Al3In3P4As2 (P3m1)

Al3In3P4As2 was built from Al3B3P4As2 (P3m1; itself made from AlP by substitution) by replacing B by In.

Structure relaxed by r2SCAN in the program VASP. Also run on that structure: the hybrid HSE06 (VASP). Relaxed separately: PBEsol (VASP).

Computing times, on virtual CPUs of a shared Intel Xeon server
Method | k-points | One run
r2SCAN (VASP) | 8×8×2 | 2.6 min on 2 CPUs
PBEsol (VASP) | 8×8×2 | 3.2 min on 1 CPU
r2SCAN-L (VASP) | 8×8×2 | 5.3 min on 2 CPUs
SCAN (VASP) | 8×8×2 | 26 min on 1 CPU
HSE06 (VASP) | 5×5×1 | 4.2 min on 8 CPUs
HSEsol (VASP) | 5×5×1 | 4 min on 8 CPUs
One run is the wall time to compute the 12-atom cell from scratch, at fixed geometry with those k-points, plus any analysis of its bands, orbitals and charges, which differs between methods.

The formation energy's elemental references include orthorhombic P. The thermal expansion is from quasi-harmonic theory to first order, for the perfect crystal. Against 74 measured crystals, r2SCAN's mean coefficient was typically 10% off, and one time in ten 30% or more. PBEsol's was no worse, at 9% and 21%. The phonons were computed in supercells, with k-meshes of their own. The learned potential's expansion is only a rough guide: typically 10% off PBEsol's, and at times a third or more.

The crystal is trigonal (P3m1). Its primitive cell in fractional coordinates:
a, b, c = 4.064, 4.064, 19.982 Å; α, β, γ = 90°, 90°, 120°
In 0 0 0.9901
In 0.3333 0.6667 0.1632
In 0 0 0.5085
Al 0.6667 0.3333 0.3373
Al 0.3333 0.6667 0.6723
Al 0.6667 0.3333 0.8266
P 0.3333 0.6667 0.0362
P 0.3333 0.6667 0.5545
P 0.6667 0.3333 0.7078
P 0 0 0.8618
As 0.6667 0.3333 0.2152
As 0 0 0.3764

Method | Band gap (eV) | Formation energy (eV/atom) | Volume per atom (Å³) | Mean linear thermal expansion coefficient at 300 K (10⁻⁶/K)
r2SCAN | 1.23 | −0.507 | 23.82 | 3.12
HSE06 | 1.58 | n/a | n/a | n/a
PBEsol | 0.82 | −0.332 | 23.68 | 2.29

In r2SCAN the valence edge is mainly As p. The machine-learned potential PET-OMAD-S disagrees on the mean linear thermal expansion coefficient at 300 K, giving 1.39 × 10⁻⁶/K.

At 0 K, r2SCAN finds no imaginary vibration at the zone centre.